Relaxed structures: MoTe4Br

Hydrostatic pressure was applied to MoTe4Br. The atoms and the lattice relaxed at each pressure.

MoTe4Br (P-1), relaxed in PBE+D3(BJ) (VASP):
{"group": "P-1", "cell": {"a": 6.8, "b": 7.703, "c": 7.706, "alpha": 111.59, "beta": 102.63, "gamma": 101.6}, "sites": [["Br", "2i", 0.2582, 0.4044, 0.5856], ["Mo", "2i", 0.2189, 0.0001, 0.9977], ["Te", "2i", 0.0394, 0.8903, 0.2442], ["Te", "2i", 0.119, 0.3359, 0.1684], ["Te", "2i", 0.3911, 0.8529, 0.6842], ["Te", "2i", 0.461, 0.7575, 0.0738]]}

MoTe4Br (P-1), at 1 GPa, relaxed in r2SCAN+D3(BJ) (VASP):
{"group": "P-1", "cell": {"a": 6.811, "b": 7.731, "c": 7.758, "alpha": 112.07, "beta": 102.7, "gamma": 101.58}, "sites": [["Br", "2i", 0.258, 0.4028, 0.5847], ["Mo", "2i", 0.218, 0.0001, 0.998], ["Te", "2i", 0.0374, 0.8872, 0.2381], ["Te", "2i", 0.12, 0.3354, 0.1708], ["Te", "2i", 0.3908, 0.8549, 0.6852], ["Te", "2i", 0.4612, 0.7597, 0.071]]}

MoTe4Br (P-1), at 1 GPa, relaxed in PBE+D3(BJ) (VASP):
{"group": "P-1", "cell": {"a": 6.765, "b": 7.564, "c": 7.581, "alpha": 111.28, "beta": 101.64, "gamma": 102.46}, "sites": [["Br", "2i", 0.26, 0.5871, 0.4039], ["Mo", "2i", 0.2189, 0.9971, 0.0002], ["Te", "2i", 0.0405, 0.2506, 0.8908], ["Te", "2i", 0.1181, 0.1671, 0.3402], ["Te", "2i", 0.3928, 0.6799, 0.8521], ["Te", "2i", 0.46, 0.0756, 0.7536]]}

MoTe4Br (P-1), at 1 GPa, relaxed in r2SCAN+rVV10 (VASP):
{"group": "P-1", "cell": {"a": 6.819, "b": 7.754, "c": 7.794, "alpha": 112.19, "beta": 102.71, "gamma": 101.58}, "sites": [["Br", "2i", 0.2578, 0.4021, 0.5844], ["Mo", "2i", 0.2179, 0.0001, 0.9981], ["Te", "2i", 0.0373, 0.8873, 0.2371], ["Te", "2i", 0.1204, 0.3352, 0.1714], ["Te", "2i", 0.3906, 0.855, 0.6858], ["Te", "2i", 0.4609, 0.7597, 0.07]]}

MoTe4Br (P-1), at 2 GPa, relaxed in r2SCAN+D3(BJ) (VASP):
{"group": "P-1", "cell": {"a": 6.778, "b": 7.627, "c": 7.642, "alpha": 111.81, "beta": 102.59, "gamma": 101.64}, "sites": [["Br", "2i", 0.2593, 0.4025, 0.5857], ["Mo", "2i", 0.2181, 0.0001, 0.9975], ["Te", "2i", 0.0384, 0.8877, 0.2433], ["Te", "2i", 0.1195, 0.339, 0.1696], ["Te", "2i", 0.3918, 0.8538, 0.6818], ["Te", "2i", 0.4605, 0.7566, 0.0729]]}

MoTe4Br (P-1), at 2 GPa, relaxed in PBE+D3(BJ) (VASP):
{"group": "P-1", "cell": {"a": 6.732, "b": 7.467, "c": 7.489, "alpha": 111.19, "beta": 101.68, "gamma": 102.34}, "sites": [["Br", "2i", 0.2612, 0.5883, 0.403], ["Mo", "2i", 0.2191, 0.9966, 0.0002], ["Te", "2i", 0.0415, 0.2548, 0.8913], ["Te", "2i", 0.1178, 0.1668, 0.3439], ["Te", "2i", 0.3936, 0.6764, 0.8512], ["Te", "2i", 0.4591, 0.0763, 0.7504]]}

MoTe4Br (P-1), at 2 GPa, relaxed in r2SCAN+rVV10 (VASP):
{"group": "P-1", "cell": {"a": 6.787, "b": 7.65, "c": 7.672, "alpha": 111.92, "beta": 102.6, "gamma": 101.64}, "sites": [["Br", "2i", 0.2593, 0.402, 0.5857], ["Mo", "2i", 0.218, 0.0001, 0.9976], ["Te", "2i", 0.0384, 0.888, 0.2425], ["Te", "2i", 0.1198, 0.3388, 0.17], ["Te", "2i", 0.3915, 0.8537, 0.6822], ["Te", "2i", 0.4604, 0.7569, 0.0723]]}

MoTe4Br (P-1), at 4 GPa, relaxed in r2SCAN+D3(BJ) (VASP):
{"group": "P-1", "cell": {"a": 6.719, "b": 7.471, "c": 7.482, "alpha": 111.64, "beta": 101.73, "gamma": 102.4}, "sites": [["Br", "2i", 0.2613, 0.5879, 0.4019], ["Mo", "2i", 0.2184, 0.9968, 0.0001], ["Te", "2i", 0.04, 0.2508, 0.8891], ["Te", "2i", 0.1192, 0.1687, 0.3447], ["Te", "2i", 0.3929, 0.6759, 0.8516], ["Te", "2i", 0.4593, 0.0753, 0.7523]]}

MoTe4Br (P-1), at 4 GPa, relaxed in PBE+D3(BJ) (VASP):
{"group": "P-1", "cell": {"a": 6.67, "b": 7.331, "c": 7.355, "alpha": 111.28, "beta": 101.73, "gamma": 102.18}, "sites": [["Br", "2i", 0.2629, 0.5903, 0.4008], ["Mo", "2i", 0.2195, 0.9959, 0.0003], ["Te", "2i", 0.0429, 0.2604, 0.8923], ["Te", "2i", 0.1179, 0.1677, 0.3502], ["Te", "2i", 0.3943, 0.6705, 0.8491], ["Te", "2i", 0.4574, 0.0766, 0.7456]]}

MoTe4Br (P-1), at 4 GPa, relaxed in r2SCAN+rVV10 (VASP):
{"group": "P-1", "cell": {"a": 6.729, "b": 7.499, "c": 7.504, "alpha": 111.7, "beta": 101.73, "gamma": 102.4}, "sites": [["Br", "2i", 0.2613, 0.5878, 0.4015], ["Mo", "2i", 0.2183, 0.9969, 0.0002], ["Te", "2i", 0.0399, 0.25, 0.8892], ["Te", "2i", 0.1193, 0.169, 0.3445], ["Te", "2i", 0.3927, 0.6764, 0.8517], ["Te", "2i", 0.4591, 0.0747, 0.7525]]}
